Relaxed structures: NiF2

Biaxial strain was applied to NiF2 in the (001) plane. Positive strain is tensile. The atoms and the rest of the lattice relaxed, so that the only stress is the imposed one.

NiF2 (P42/mnm), -2.4% biaxial strain in the (001) plane, spin-polarized, relaxed in PBEsol (GPAW):
{"group": "P4_2/mnm", "cell": {"a": 4.526, "c": 3.113}, "sites": [["F", "4f", 0.1955, 0.8045, 0.5], ["Ni", "2a", 0, 0, 0]]}

NiF2 (P42/mnm), -1.2% biaxial strain in the (001) plane, spin-polarized, relaxed in PBEsol (GPAW):
{"group": "P4_2/mnm", "cell": {"a": 4.581, "c": 3.078}, "sites": [["F", "4f", 0.1965, 0.8035, 0.5], ["Ni", "2a", 0, 0, 0]]}

NiF2 (P42/mnm), +1.2% biaxial strain in the (001) plane, spin-polarized, relaxed in PBEsol (GPAW):
{"group": "P4_2/mnm", "cell": {"a": 4.692, "c": 3.01}, "sites": [["F", "4f", 0.1981, 0.8019, 0.5], ["Ni", "2a", 0, 0, 0]]}

NiF2 (P42/mnm), +2.4% biaxial strain in the (001) plane, spin-polarized, relaxed in PBEsol (GPAW):
{"group": "P4_2/mnm", "cell": {"a": 4.748, "c": 2.977}, "sites": [["F", "4f", 0.1987, 0.8013, 0.5], ["Ni", "2a", 0, 0, 0]]}

NiF2 (P42/mnm), +2.4% biaxial strain in the (001) plane, other dimensions held, spin-polarized, relaxed in PBEsol (GPAW):
{"group": "P4_2/mnm", "cell": {"a": 4.748, "c": 3.043}, "sites": [["F", "4f", 0.1968, 0.8033, 0.5], ["Ni", "2a", 0, 0, 0]]}
